Relaxed structures: BaAgBi

In BaAgBi, one Bi atom in 8 was replaced by P, As or Sb. All runs used one cell of 24 atoms, in which the atoms and the lattice relaxed.

BaAgBi (P63/mmc), relaxed in r2SCAN (VASP):
{"group": "P6_3/mmc", "cell": {"a": 4.982, "c": 9.337}, "sites": [["Ag", "2c", "1/3", "2/3", 0.25], ["Ba", "2a", 0, 0, 0], ["Bi", "2d", "1/3", "2/3", 0.75]]}

BaAgBi (P63/mmc), relaxed in SOGGA (VASP):
{"group": "P6_3/mmc", "cell": {"a": 4.907, "c": 9.028}, "sites": [["Ag", "2c", "1/3", "2/3", 0.25], ["Ba", "2a", 0, 0, 0], ["Bi", "2d", "1/3", "2/3", 0.75]]}

P substituting for Bi in BaAgBi (P63/mmc), 1 in 8, relaxed in r2SCAN (VASP):
{"group": "P-6m2", "cell": {"a": 9.844, "c": 9.316}, "sites": [["Ag", "1b", 0, 0, 0.5], ["Ag", "1e", "2/3", "1/3", 0], ["Ag", "3j", 0.1661, 0.3323, 0], ["Ag", "3k", 0.5153, 0.0307, 0.5], ["Ba", "2h", "1/3", "2/3", 0.2517], ["Ba", "6n", 0.3384, 0.1692, 0.2538], ["Bi", "1a", 0, 0, 0], ["Bi", "3j", 0, 0.5, 0], ["Bi", "3k", 0.1688, 0.3376, 0.5], ["P", "1f", "2/3", "1/3", 0.5]]}

P substituting for Bi in BaAgBi (P63/mmc), 1 in 8, relaxed in PBEsol (VASP):
{"group": "P-6m2", "cell": {"a": 9.72, "c": 9.119}, "sites": [["Ag", "1b", 0, 0, 0.5], ["Ag", "1e", "2/3", "1/3", 0], ["Ag", "3j", 0.1661, 0.3322, 0], ["Ag", "3k", 0.5151, 0.0303, 0.5], ["Ba", "2h", "1/3", "2/3", 0.2514], ["Ba", "6n", 0.3388, 0.1694, 0.2542], ["Bi", "1a", 0, 0, 0], ["Bi", "3j", 0, 0.5, 0], ["Bi", "3k", 0.1689, 0.3378, 0.5], ["P", "1f", "2/3", "1/3", 0.5]]}

P substituting for Bi in BaAgBi (P63/mmc), 1 in 8, relaxed in SOGGA (VASP):
{"group": "P-6m2", "cell": {"a": 9.687, "c": 9.034}, "sites": [["Ag", "1b", 0, 0, 0.5], ["Ag", "1e", "2/3", "1/3", 0], ["Ag", "3j", 0.1661, 0.3322, 0], ["Ag", "3k", 0.515, 0.0299, 0.5], ["Ba", "2h", "1/3", "2/3", 0.2515], ["Ba", "6n", 0.3391, 0.1695, 0.2543], ["Bi", "1a", 0, 0, 0], ["Bi", "3j", 0.0001, 0.5001, 0], ["Bi", "3k", 0.1688, 0.3376, 0.5], ["P", "1f", "2/3", "1/3", 0.5]]}

As substituting for Bi in BaAgBi (P63/mmc), 1 in 8, relaxed in r2SCAN (VASP):
{"group": "P-6m2", "cell": {"a": 9.875, "c": 9.309}, "sites": [["Ag", "1b", 0, 0, 0.5], ["Ag", "1e", "2/3", "1/3", 0], ["Ag", "3j", 0.1661, 0.3323, 0], ["Ag", "3k", 0.51, 0.0199, 0.5], ["As", "1f", "2/3", "1/3", 0.5], ["Ba", "2h", "1/3", "2/3", 0.2511], ["Ba", "6n", 0.3381, 0.169, 0.2534], ["Bi", "1a", 0, 0, 0], ["Bi", "3j", 0.0001, 0.5, 0], ["Bi", "3k", 0.1681, 0.3361, 0.5]]}

As substituting for Bi in BaAgBi (P63/mmc), 1 in 8, relaxed in PBEsol (VASP):
{"group": "P-6m2", "cell": {"a": 9.754, "c": 9.107}, "sites": [["Ag", "1b", 0, 0, 0.5], ["Ag", "1e", "2/3", "1/3", 0], ["Ag", "3j", 0.1662, 0.3323, 0], ["Ag", "3k", 0.5097, 0.0195, 0.5], ["As", "1f", "2/3", "1/3", 0.5], ["Ba", "2h", "1/3", "2/3", 0.2509], ["Ba", "6n", 0.3384, 0.1692, 0.2536], ["Bi", "1a", 0, 0, 0], ["Bi", "3j", 0.0002, 0.5001, 0], ["Bi", "3k", 0.1681, 0.3363, 0.5]]}

As substituting for Bi in BaAgBi (P63/mmc), 1 in 8, relaxed in SOGGA (VASP):
{"group": "P-6m2", "cell": {"a": 9.723, "c": 9.019}, "sites": [["Ag", "1b", 0, 0, 0.5], ["Ag", "1e", "2/3", "1/3", 0], ["Ag", "3j", 0.1662, 0.3323, 0], ["Ag", "3k", 0.5096, 0.0193, 0.5], ["As", "1f", "2/3", "1/3", 0.5], ["Ba", "2h", "1/3", "2/3", 0.251], ["Ba", "6n", 0.3385, 0.1693, 0.2537], ["Bi", "1a", 0, 0, 0], ["Bi", "3j", 0.0002, 0.5001, 0], ["Bi", "3k", 0.1681, 0.3361, 0.5]]}

Sb substituting for Bi in BaAgBi (P63/mmc), 1 in 8, relaxed in r2SCAN (VASP):
{"group": "P-6m2", "cell": {"a": 9.933, "c": 9.337}, "sites": [["Ag", "1b", 0, 0, 0.5], ["Ag", "1e", "2/3", "1/3", 0], ["Ag", "3j", 0.1666, 0.3332, 0], ["Ag", "3k", 0.5041, 0.0081, 0.5], ["Ba", "2h", "1/3", "2/3", 0.2504], ["Ba", "6n", 0.334, 0.167, 0.2507], ["Bi", "1a", 0, 0, 0], ["Bi", "3j", 0.5, 0.0001, 0], ["Bi", "3k", 0.1674, 0.3348, 0.5], ["Sb", "1f", "2/3", "1/3", 0.5]]}

Sb substituting for Bi in BaAgBi (P63/mmc), 1 in 8, relaxed in PBEsol (VASP):
{"group": "P-6m2", "cell": {"a": 9.812, "c": 9.125}, "sites": [["Ag", "1b", 0, 0, 0.5], ["Ag", "1e", "2/3", "1/3", 0], ["Ag", "3j", 0.1665, 0.3331, 0], ["Ag", "3k", 0.504, 0.008, 0.5], ["Ba", "2h", "1/3", "2/3", 0.2503], ["Ba", "6n", 0.3342, 0.1671, 0.2508], ["Bi", "1a", 0, 0, 0], ["Bi", "3j", 0.5001, 0.0001, 0], ["Bi", "3k", 0.1674, 0.3347, 0.5], ["Sb", "1f", "2/3", "1/3", 0.5]]}

Sb substituting for Bi in BaAgBi (P63/mmc), 1 in 8, relaxed in SOGGA (VASP):
{"group": "P-6m2", "cell": {"a": 9.781, "c": 9.034}, "sites": [["Ag", "1b", 0, 0, 0.5], ["Ag", "1e", "2/3", "1/3", 0], ["Ag", "3j", 0.1665, 0.3331, 0], ["Ag", "3k", 0.5039, 0.0078, 0.5], ["Ba", "2h", "1/3", "2/3", 0.2504], ["Ba", "6n", 0.3343, 0.1672, 0.2509], ["Bi", "1a", 0, 0, 0], ["Bi", "3j", 0.5, 0.0001, 0], ["Bi", "3k", 0.1673, 0.3347, 0.5], ["Sb", "1f", "2/3", "1/3", 0.5]]}
